Relaxed structures: Sb2Se3

One point defect at a time was put into a sheet of Sb2Se3: Se vacancy (site 2 of 3); Sb vacancy (3-fold site). The perfect cell has 30 atoms. Its lattice was held, and the atoms relaxed.

A sheet of Sb2Se3, relaxed in PBE (VASP):
30
Lattice="10.4753 0 0 0 12.108 0 0 0 18.0515" pbc="T T F"
Se 8.543 3.027 6.089
Se 8.543 7.063 6.089
Se 8.543 11.099 6.089
Se 5.304 1.009 7.237
Sb 10.073 1.009 7.203
Se 5.304 5.045 7.237
Sb 10.073 5.045 7.203
Se 5.304 9.081 7.237
Sb 10.073 9.081 7.203
Sb 6.804 3.027 8.358
Sb 6.804 7.063 8.358
Sb 6.804 11.099 8.358
Se 1.626 3.027 8.543
Se 1.626 7.063 8.543
Se 1.626 11.099 8.543
Se 8.849 1.009 9.509
Se 8.849 5.045 9.509
Se 8.849 9.081 9.509
Sb 3.671 1.009 9.694
Sb 3.671 5.045 9.694
Sb 3.671 9.081 9.694
Sb 0.402 3.027 10.848
Se 5.172 3.027 10.814
Sb 0.402 7.063 10.848
Se 5.172 7.063 10.814
Sb 0.402 11.099 10.848
Se 5.172 11.099 10.814
Se 1.933 1.009 11.963
Se 1.933 5.045 11.963
Se 1.933 9.081 11.963

A neutral Se vacancy (site 2 of 3) in a sheet of Sb2Se3, 30-atom cell, relaxed in PBE (VASP):
29
Lattice="10.4753 0 0 0 12.108 0 0 0 18.0515" pbc="T T F"
Se 8.51 7.023 6.122
Se 8.51 11.139 6.122
Sb 10.011 9.081 7.102
Se 5.295 0.957 7.249
Se 5.295 5.097 7.249
Se 5.254 9.081 7.233
Sb 10.004 1.292 7.352
Sb 10.004 4.762 7.352
Sb 6.826 7.073 8.309
Sb 6.826 11.089 8.309
Sb 6.868 3.027 8.378
Se 1.708 7.041 8.507
Se 1.708 11.121 8.507
Se 1.464 3.027 8.595
Se 8.934 9.081 9.484
Se 8.738 1.056 9.585
Se 8.738 4.998 9.585
Sb 3.628 9.081 9.616
Sb 3.733 0.955 9.67
Sb 3.733 5.099 9.67
Se 5.384 3.027 10.684
Se 5.118 7.031 10.826
Sb 0.43 7.068 10.795
Sb 0.43 11.094 10.795
Se 5.118 11.131 10.826
Sb 0.399 3.027 11.028
Se 1.944 1.027 11.98
Se 1.944 5.027 11.98
Se 1.86 9.081 11.962

A neutral Sb vacancy (3-fold site) in a sheet of Sb2Se3, 30-atom cell, relaxed in PBE (VASP):
29
Lattice="10.4753 0 0 0 12.108 0 0 0 18.0515" pbc="T T F"
Se 8.249 3.203 6.031
Se 8.441 7.063 5.994
Se 8.249 10.923 6.031
Sb 9.86 4.997 6.991
Sb 9.86 9.129 6.991
Se 5.359 1.009 7.249
Se 5.231 4.964 7.396
Se 5.231 9.162 7.396
Sb 6.923 2.993 8.342
Sb 6.923 11.133 8.342
Sb 6.742 7.063 8.45
Se 1.84 3.065 8.561
Se 1.84 11.061 8.561
Se 1.896 7.063 8.667
Se 8.853 5.071 9.412
Se 8.853 9.055 9.412
Sb 3.705 1.009 9.723
Se 8.998 1.009 9.687
Sb 3.652 4.96 9.787
Sb 3.652 9.166 9.787
Sb 0.266 2.912 10.667
Sb 0.266 11.214 10.667
Se 5.227 7.063 10.822
Se 5.113 2.981 10.945
Se 5.113 11.145 10.945
Sb 0.598 7.063 10.955
Se 1.884 1.009 11.859
Se 2.024 5.068 12.001
Se 2.024 9.058 12.001
